Relaxed structures: KNbO3

The crystal structure of KNbO3 was changed from Pm-3m to Amm2, Pm or R3m. The composition was held, and the atoms and the lattice relaxed within each structure's symmetry.

KNbO3 (Pm-3m), unstable to distortion according to a learned potential, relaxed in RPBE (VASP):
{"group": "Pm-3m", "cell": {"a": 4.057}, "sites": [["K", "1a", 0, 0, 0], ["Nb", "1b", 0.5, 0.5, 0.5], ["O", "3c", 0, 0.5, 0.5]]}

KNbO3 (Amm2), started as Amm2, relaxed in RPBE (VASP):
{"group": "Amm2", "cell": {"a": 3.971, "b": 5.962, "c": 6.03}, "sites": [["K", "2b", 0.5, 0, 0.5048], ["Nb", "2a", 0, 0, 0.9855], ["O", "2b", 0.5, 0, 0.0417], ["O", "4d", 0, 0.2369, 0.788]]}

KNbO3 (R3m), relaxed in RPBE (VASP):
{"group": "R3m", "cell": {"a": 5.819, "c": 7.19}, "sites": [["K", "3a", 0, 0, 0.9891], ["Nb", "3a", 0, 0, 0.5055], ["O", "9b", 0.1704, 0.3409, 0.2996]]}
